Computed properties of Ru5InAl4 (P4/mmm)

Ru5InAl4 was modelled from Fe5GaAl4 (P4/mmm) by replacing Ga by In, then replacing Fe by Ru.

The geometry is from PBEsol (GPAW, 550 eV cutoff) under symmetry constraints. Values from the machine-learned potential MACE-MPA-0 follow a separate relaxation.

Computing times, on virtual CPUs of a shared Intel Xeon server
Method | k-points | One run
PBEsol (GPAW) | 12×12×2 | 2.2 min on 8 CPUs
MS0 (VASP) | 12×12×2 | not given
r2SCAN (GPAW) | 12×12×2 | 3.6 min on 8 CPUs
MACE-MPA-0 | n/a | 1 s on 1 CPU
PBEsol+DMFT (w2dynamics) | 12×12×2 | not given
One run is the wall time to compute the 10-atom cell from scratch, at fixed geometry with those k-points, plus any analysis of its bands, orbitals and charges, which differs between methods. DMFT's k-points and times are for primitive cells, which can have fewer atoms, and one run covers its bands and all the iterations of its loop.

The density of states is a broadened average over interpolated bands, and can be 20% or more from the value at the Fermi level itself.

{"space_group": "P4/mmm (No. 123)", "abc_angstrom": [3.011, 3.011, 15.239], "angles": [90, 90, 90], "sites": [["Al", "2h", 0.5, 0.5, 0.0967], ["Al", "2h", 0.5, 0.5, 0.2898], ["Ru", "1a", 0, 0, 0], ["Ru", "2g", 0, 0, 0.1931], ["Ru", "2g", 0, 0, 0.3854], ["In", "1d", 0.5, 0.5, 0.5]]}

Property | Method and value
Formation energy (eV/atom) | PBEsol gives −0.466, MACE-MPA-0 gives −0.494
Volume per atom (Å³) | PBEsol gives 13.82, MACE-MPA-0 gives 14.27
Bulk modulus (GPa) | MACE-MPA-0 gives 181
Density of states at E_F (states/eV per atom) | PBEsol gives 0.87

It has no band gap in PBEsol, and the states at the Fermi level are mainly Ru d. Dynamical mean-field theory (PBEsol+DMFT in w2dynamics; U = 4.7 eV and J = 0.62 eV on Ru d) describes the paramagnet at 600 K. Such results depend on U and J. The paramagnet is a Fermi liquid. It has a mass enhancement of 1.2 and no large unscreened d moment.

At 0 K, MACE-MPA-0 finds no imaginary vibration in a supercell of 40 atoms.